Relaxed structures: Au8SF6

In Au8SF6, every S atom was replaced by O or Se. Each began in the structure of Au8SF6, and the atoms and the lattice relaxed within its symmetry.

Au8SF6 (R-3), relaxed in r2SCAN+D3(BJ)-ATM (our DFT code):
{"group": "R-3", "cell": {"a": 9.217, "c": 9.822}, "sites": [["Au", "6c", 0, 0, 0.3523], ["Au", "18f", 0.0085, 0.2046, 0.1446], ["F", "18f", 0.0124, 0.2647, 0.6005], ["S", "3a", 0, 0, 0]]}

Au8SF6 (R-3), relaxed in TM (VASP):
{"group": "R-3", "cell": {"a": 9.151, "c": 9.835}, "sites": [["Au", "6c", 0, 0, 0.3538], ["Au", "18f", 0.0074, 0.2034, 0.1448], ["F", "18f", 0.0148, 0.2669, 0.6047], ["S", "3a", 0, 0, 0]]}

Au8OF6 (R-3), unstable to distortion according to a learned potential, relaxed in PBEsol (our DFT code) (doubtful: two programs disagree under PBEsol):
{"group": "R-3", "cell": {"a": 8.968, "c": 9.827}, "sites": [["Au", "6c", 0, 0, 0.3549], ["Au", "18f", 0.0002, 0.805, 0.8571], ["F", "18f", 0.0177, 0.2711, 0.599], ["O", "3a", 0, 0, 0]]}

Au8OF6 (R-3), unstable to distortion according to a learned potential, relaxed in r2SCAN+D3(BJ)-ATM (our DFT code):
{"group": "R-3", "cell": {"a": 9.015, "c": 9.869}, "sites": [["Au", "6c", 0, 0, 0.3556], ["Au", "18f", 0.0032, 0.1963, 0.1417], ["F", "18f", 0.0111, 0.2681, 0.5983], ["O", "3a", 0, 0, 0]]}

Au8OF6 (R-3), unstable to distortion according to a learned potential, relaxed in HSE06 (our DFT code):
{"group": "R-3", "cell": {"a": 9.527, "c": 9.728}, "sites": [["Au", "6c", 0, 0, 0.3551], ["Au", "18f", 0.0382, 0.2013, 0.1317], ["F", "18f", 0.0227, 0.7518, 0.4217], ["O", "3a", 0, 0, 0]]}

Au8SeF6 (R-3), unstable to distortion according to a learned potential, relaxed in PBEsol (our DFT code) (doubtful: two programs disagree under PBEsol):
{"group": "R-3", "cell": {"a": 7.76, "c": 13.366}, "sites": [["Au", "6c", 0, 0, 0.2687], ["Au", "18f", 0.0118, 0.7519, 0.1277], ["F", "18f", 0.0267, 0.8016, 0.61], ["Se", "3a", 0, 0, 0]]}

Au8SeF6 (R-3), unstable to distortion according to a learned potential, relaxed in r2SCAN+D3(BJ)-ATM (our DFT code):
{"group": "R-3", "cell": {"a": 7.906, "c": 13.096}, "sites": [["Au", "6c", 0, 0, 0.2719], ["Au", "18f", 0.0123, 0.7554, 0.1286], ["F", "18f", 0.0213, 0.7965, 0.6076], ["Se", "3a", 0, 0, 0]]}

Au8SeF6 (R-3), held on the lattice of Au8SF6, relaxed in r2SCAN (our DFT code) (doubtful: two programs disagree under PBEsol):
{"group": "R-3", "cell": {"a": 9.26, "c": 9.842}, "sites": [["Au", "6c", 0, 0, 0.3457], ["Au", "18f", 0.0059, 0.2132, 0.1504], ["F", "18f", 0.024, 0.2626, 0.6027], ["Se", "3a", 0, 0, 0]]}

Au8SeF6 (R-3), held on the lattice of Au8SF6, relaxed in PBEsol (our DFT code) (doubtful: two programs disagree under PBEsol):
{"group": "R-3", "cell": {"a": 9.197, "c": 9.742}, "sites": [["Au", "6c", 0, 0, 0.3446], ["Au", "18f", 0.0027, 0.2126, 0.1507], ["F", "18f", 0.0303, 0.2645, 0.6009], ["Se", "3a", 0, 0, 0]]}

Au8SeF6 (R-3), held on the lattice of Au8SF6, relaxed in r2SCAN+D3(BJ)-ATM (our DFT code):
{"group": "R-3", "cell": {"a": 9.22, "c": 9.817}, "sites": [["Au", "6c", 0, 0, 0.3464], ["Au", "18f", 0.0058, 0.2134, 0.1506], ["F", "18f", 0.0251, 0.2628, 0.603], ["Se", "3a", 0, 0, 0]]}

Au8SeF6 (R-3), held on the lattice of Au8SF6, relaxed in HSE06 (our DFT code):
{"group": "R-3", "cell": {"a": 9.543, "c": 9.832}, "sites": [["Au", "6c", 0, 0, 0.348], ["Au", "18f", 0.0208, 0.2143, 0.1475], ["F", "18f", 0.006, 0.2555, 0.599], ["Se", "3a", 0, 0, 0]]}
